Relaxed structures: HgZn3S3Se

In HgZn3S3Se, one Hg atom in 4 was replaced by Li, Ga or Au. All runs used one cell of 32 atoms, in which the atoms and the lattice relaxed.

HgZn3S3Se (P3m1), relaxed in PBE (Quantum ESPRESSO):
{"group": "P3m1", "cell": {"a": 3.959, "c": 13.237}, "sites": [["Hg", "1b", "1/3", "2/3", 0.5166], ["S", "1a", 0, 0, 0.9416], ["S", "1b", "1/3", "2/3", 0.1753], ["S", "1b", "1/3", "2/3", 0.7078], ["Se", "1c", "2/3", "1/3", 0.4173], ["Zn", "1a", 0, 0, 0.7633], ["Zn", "1b", "1/3", "2/3", 0.9975], ["Zn", "1c", "2/3", "1/3", 0.2307]]}

Li substituting for Hg in HgZn3S3Se (P3m1), 1 in 4, relaxed in PBE (Quantum ESPRESSO):
{"group": "P3m1", "cell": {"a": 7.812, "c": 13.227}, "sites": [["Hg", "3d", 0.017, 0.5085, 0.5124], ["Li", "1a", 0, 0, 0.5276], ["S", "1a", 0, 0, 0.1746], ["S", "1a", 0, 0, 0.7038], ["S", "1b", "1/3", "2/3", 0.941], ["S", "3d", 0.001, 0.5005, 0.1767], ["S", "3d", 0.3342, 0.1671, 0.9408], ["S", "3d", 0.5001, 0.0002, 0.705], ["Se", "1c", "2/3", "1/3", 0.4185], ["Se", "3d", 0.1494, 0.2989, 0.4203], ["Zn", "1a", 0, 0, 0.9965], ["Zn", "1b", "1/3", "2/3", 0.7623], ["Zn", "1c", "2/3", "1/3", 0.2311], ["Zn", "3d", 0.1666, 0.3332, 0.2336], ["Zn", "3d", 0.3273, 0.1637, 0.7616], ["Zn", "3d", 0.5001, 0.0002, 0.9978]]}

Ga substituting for Hg in HgZn3S3Se (P3m1), 1 in 4, relaxed in PBE (Quantum ESPRESSO):
{"group": "P3m1", "cell": {"a": 7.887, "c": 13.266}, "sites": [["Ga", "1a", 0, 0, 0.5], ["Hg", "3d", 0.5028, 0.0055, 0.5208], ["S", "1a", 0, 0, 0.1761], ["S", "1a", 0, 0, 0.6944], ["S", "1b", "1/3", "2/3", 0.9428], ["S", "3d", 0.0001, 0.5, 0.7104], ["S", "3d", 0.0004, 0.5002, 0.1758], ["S", "3d", 0.332, 0.166, 0.9412], ["Se", "1c", "2/3", "1/3", 0.4157], ["Se", "3d", 0.1626, 0.3253, 0.4208], ["Zn", "1a", 0, 0, 0.9979], ["Zn", "1b", "1/3", "2/3", 0.7652], ["Zn", "1c", "2/3", "1/3", 0.2285], ["Zn", "3d", 0.1666, 0.3332, 0.2308], ["Zn", "3d", 0.3271, 0.1636, 0.7627], ["Zn", "3d", 0.5004, 0.0008, 0.9973]]}

Au substituting for Hg in HgZn3S3Se (P3m1), 1 in 4, spin-polarized, relaxed in PBE (Quantum ESPRESSO):
{"group": "P3m1", "cell": {"a": 7.853, "c": 13.272}, "sites": [["Au", "1a", 0, 0, 0.5316], ["Hg", "3d", 0.0068, 0.5034, 0.5144], ["S", "1a", 0, 0, 0.1738], ["S", "1a", 0, 0, 0.7099], ["S", "1b", "1/3", "2/3", 0.9407], ["S", "3d", 0.0003, 0.5001, 0.7056], ["S", "3d", 0.0005, 0.5002, 0.1753], ["S", "3d", 0.3343, 0.1671, 0.9409], ["Se", "1c", "2/3", "1/3", 0.417], ["Se", "3d", 0.1572, 0.3145, 0.4186], ["Zn", "1a", 0, 0, 0.9962], ["Zn", "1b", "1/3", "2/3", 0.7627], ["Zn", "1c", "2/3", "1/3", 0.2304], ["Zn", "3d", 0.1665, 0.3331, 0.2312], ["Zn", "3d", 0.3329, 0.1665, 0.7625], ["Zn", "3d", 0.5001, 0.0001, 0.9975]]}
